Relaxed structures: SnSi3

In SnSi3, one Si atom in 24 (site 2 of 6) was replaced by B, Mg or Sb. All runs used one cell of 32 atoms, in which the atoms and the lattice relaxed.

B substituting for Si (site 2 of 6) in SnSi3 (R3m), 1 in 24, relaxed in PBEsol:
{"group": "R3m", "cell": {"a": 7.957, "c": 39.657}, "sites": [["B", "3a", 0, 0, 0.1177], ["Si", "3a", 0, 0, 0.376], ["Si", "3a", 0, 0, 0.4353], ["Si", "3a", 0, 0, 0.6327], ["Si", "3a", 0, 0, 0.6924], ["Si", "3a", 0, 0, 0.8753], ["Si", "9b", 0.0006, 0.5003, 0.6911], ["Si", "9b", 0.0105, 0.5052, 0.8747], ["Si", "9b", 0.1668, 0.3336, 0.9657], ["Si", "9b", 0.1681, 0.3361, 0.7102], ["Si", "9b", 0.1683, 0.3367, 0.4513], ["Si", "9b", 0.1822, 0.3644, 0.7696], ["Sn", "3a", 0, 0, 0.1762], ["Sn", "3a", 0, 0, 0.9396], ["Sn", "9b", 0.001, 0.5005, 0.9393], ["Sn", "9b", 0.0029, 0.5015, 0.1831]]}

Mg substituting for Si (site 2 of 6) in SnSi3 (R3m), 1 in 24, spin-polarized, relaxed in PBEsol:
{"group": "R3m", "cell": {"a": 8.083, "c": 40.191}, "sites": [["Mg", "3a", 0, 0, 0.8852], ["Si", "3a", 0, 0, 0.124], ["Si", "3a", 0, 0, 0.3122], ["Si", "3a", 0, 0, 0.3694], ["Si", "3a", 0, 0, 0.5654], ["Si", "3a", 0, 0, 0.6244], ["Si", "9b", 0.0002, 0.5001, 0.3674], ["Si", "9b", 0.0007, 0.5003, 0.8805], ["Si", "9b", 0.1668, 0.3336, 0.6422], ["Si", "9b", 0.1702, 0.3403, 0.4568], ["Si", "9b", 0.1702, 0.3404, 0.9585], ["Si", "9b", 0.1793, 0.3586, 0.9004], ["Sn", "3a", 0, 0, 0.0595], ["Sn", "3a", 0, 0, 0.8178], ["Sn", "9b", 0.1672, 0.3344, 0.393], ["Sn", "9b", 0.1679, 0.3359, 0.1485]]}

Sb substituting for Si (site 2 of 6) in SnSi3 (R3m), 1 in 24, relaxed in PBEsol:
{"group": "R3m", "cell": {"a": 8.157, "c": 39.504}, "sites": [["Sb", "3a", 0, 0, 0.8815], ["Si", "3a", 0, 0, 0.1243], ["Si", "3a", 0, 0, 0.3098], ["Si", "3a", 0, 0, 0.3687], ["Si", "3a", 0, 0, 0.5662], ["Si", "3a", 0, 0, 0.6256], ["Si", "9b", 0.0014, 0.5007, 0.3089], ["Si", "9b", 0.0073, 0.5037, 0.1242], ["Si", "9b", 0.1667, 0.3334, 0.7017], ["Si", "9b", 0.1677, 0.3353, 0.9598], ["Si", "9b", 0.168, 0.3359, 0.2151], ["Si", "9b", 0.1787, 0.3575, 0.9006], ["Sn", "3a", 0, 0, 0.0589], ["Sn", "3a", 0, 0, 0.8101], ["Sn", "9b", 0.0005, 0.5002, 0.0588], ["Sn", "9b", 0.0027, 0.5013, 0.816]]}
